Computed properties of Y2Mn4SnSi3 (Amm2)

Y2Mn4SnSi3 was derived from YMn2Si2 (I4/mmm) by replacing 25% of the Si by Sn in an ordered pattern.

The DFT code relaxed the cell in r2SCAN, with the DFT code's soft PAW datasets, plane waves to 500 eV, Gaussian smearing of 0.1 eV. A copy was also relaxed with PBEsol and the machine-learned potential SevenNet-l3i5.

Computing times, on virtual CPUs of a shared AMD EPYC server
Method | k-points | One run
r2SCAN | 6×7×7 | 5.6 min on 1 CPU
PBEsol | 6×7×7 | 3 min on 1 CPU
SevenNet-l3i5 | n/a | under 1 s on 1 CPU
PBEsol+DMFT (w2dynamics) | 8×6×8 | not given
One run is the wall time to compute the 10-atom cell from scratch, at fixed geometry with those k-points, plus any analysis of its bands, orbitals and charges, which differs between methods. DMFT's k-points and times are for primitive cells, which can have fewer atoms, and one run covers its bands and all the iterations of its loop.

r2SCAN tends to overstate a metal's moments. The formation energy's elemental references include antiferromagnetic fcc Mn. The density of states is a broadened average over interpolated bands, and can be 20% or more from the value at the Fermi level itself. The spins were started parallel, and another order may lie lower.

{"space_group": "Amm2 (No. 38)", "abc_angstrom": [5.625, 5.59, 10.848], "angles": [90, 90, 90], "sites": [["Sn", "2a", 0, 0, 0.6174], ["Si", "2b", 0.5, 0, 0.1142], ["Si", "2b", 0.5, 0, 0.8868], ["Si", "2a", 0, 0, 0.3712], ["Mn", "8f", 0.2697, 0.2392, 0.256], ["Y", "2a", 0, 0, 0.9912], ["Y", "2b", 0.5, 0, 0.4951]]}

Property | r2SCAN | PBEsol | SevenNet-l3i5
Formation energy (eV/atom) | −0.503 | −0.517 | −0.525
Spin moment per atom (μB) | 0.93 | 0.71 | n/a
Volume per atom (Å³) | 17.05 | 16.26 | 16.77
Bulk modulus (GPa) | n/a | 127 | 108
Density of states within 0.4 eV of E_F (states/eV per atom) | 0.59 | 0.65 | n/a

It has no band gap in r2SCAN, and the states at the Fermi level are mainly Mn d and Y d. Dynamical mean-field theory (PBEsol+DMFT in w2dynamics; U = 6 eV and J = 0.76 eV on Mn d) describes the paramagnet at 600 K. Such results depend on U and J. The paramagnet is a bad metal, in which d electrons of Mn scatter too strongly to form quasiparticles, so it has no mass enhancement. It has unscreened d moments of up to 2.3 μB.

At 0 K, r2SCAN finds no imaginary vibration at the zone centre. Its r2SCAN energy of mixing from YMn2Si2 and YMn2Sn2 in the I4/mmm structure is +65 meV/atom.